Crystal record: InSnBi (F-43m)

This crystal was modelled from AgSnBi (F-43m) by replacing Ag by In.

Structure relaxed by PBEsol in the program VASP. Also run on that structure: the hybrid HSE06 (VASP). Relaxed separately: the machine-learned potential PET-OMAD-S and r2SCAN (VASP).

Computing times, on virtual CPUs of a shared Intel Xeon server
Method | k-points | One run
PBEsol (VASP) | 10×10×10 | 28 s on 1 CPU
r2SCAN (VASP) | 10×10×10 | 4.8 min on 1 CPU
OFR2 (VASP) | 10×10×10 | 3.7 min on 1 CPU
HSE06 (VASP) | 10×10×10 | 15 min on 16 CPUs
sX-LDA (VASP) | 6×6×6 | 11 min on 16 CPUs
PET-OMAD-S | n/a | under 1 s on 1 CPU
One run is the wall time to compute the 3-atom cell from scratch, at fixed geometry with those k-points, plus any analysis of its bands, orbitals and charges, which differs between methods. HSE06 (VASP) takes its exact exchange from every second k-point along each axis.

A machine-learned potential finds that this structure, once disturbed, distorts and gains at least 93 meV per atom. PBEsol: This metal's shear constants change too much with the k-mesh or smearing to give. The Fermi velocity is from interpolated bands, which at times puts it 10 to 20% too low. HSE06 tends to make a metal's bands too wide and its moments too large, so a GGA is often nearer to measurement. The density of states is a broadened average over interpolated bands, and can be 20% or more from the value at the Fermi level itself.

Formation energy (eV/atom): PBEsol gives 0.126, PET-OMAD-S gives 0.112, r2SCAN gives 0.187
Volume per atom (Å³): PBEsol gives 31.39, PET-OMAD-S gives 31.30, r2SCAN gives 32.29
Density of states at E_F (states/eV per atom): PBEsol gives 0.67, HSE06 gives 0.57, r2SCAN gives 0.65
Highest phonon at Γ (cm⁻¹): PBEsol gives 101, PET-OMAD-S gives 103
Mean Fermi velocity (10⁵ m/s): PBEsol gives 8.8, HSE06 gives 10.7, r2SCAN gives 9.4

It has no band gap in PBEsol, and the states at the Fermi level are mainly Bi p and Sn p. It has none in HSE06 either.

At 0 K, PET-OMAD-S finds almost no stiffness against one strain. In PBEsol it is unstable against its elements.

The crystal is cubic (F-43m). Its primitive cell in extended XYZ format, in Å:
3
Lattice="0 3.611 3.611 3.611 0 3.611 3.611 3.611 0" pbc="T T T"
In 0 0 0
Sn 5.417 5.417 5.417
Bi 1.806 1.806 1.806